Crystal record: Sr2TiN2F2 (I4/mmm)

Sr2TiN2F2 was derived from Sr2TiN2Cl2 (I4/mmm; itself made from Sr2RuO4 by substitution) by replacing Cl by F.

We optimised the atoms and lattice with plane-wave PBEsol in VASP, keeping the symmetry. We then ran LAK (VASP) and RPBE (GPAW) on the result. For comparison we relaxed it with the machine-learned potential SevenNet-0.

Computing times, on virtual CPUs of a shared server
Method | k-points | One run
PBEsol (VASP) | 6×6×6 | not given
RPBE (GPAW) | 6×6×6 | 7.6 min on 2 CPUs
LAK (VASP) | 6×6×6 | not given
SevenNet-0 | n/a | under 1 s on 1 CPU
One run is the wall time to compute the 7-atom cell from scratch, at fixed geometry with those k-points, plus any analysis of its bands, orbitals and charges, which differs between methods.

A machine-learned potential finds that this structure, once disturbed, distorts and gains at least 8 meV per atom.

{"space_group": "I4/mmm (No. 139)", "abc_angstrom": [4.034, 4.034, 12.544], "angles": [90, 90, 90], "sites": [["N", "4c", 0, 0.5, 0], ["F", "4e", 0, 0, 0.1727], ["Ti", "2a", 0, 0, 0], ["Sr", "4e", 0, 0, 0.3736]]}

Band gap (eV): PBEsol gives 0.27, LAK gives 0.78, RPBE gives 0.37
Formation energy (eV/atom): PBEsol gives −2.278, SevenNet-0 gives −2.222
Volume per atom (Å³): PBEsol gives 14.58, SevenNet-0 gives 15.05
Bulk modulus (GPa): SevenNet-0 gives 87

At 0 K, SevenNet-0 finds it unstable, with imaginary vibration at the zone centre (down to 319i cm⁻¹).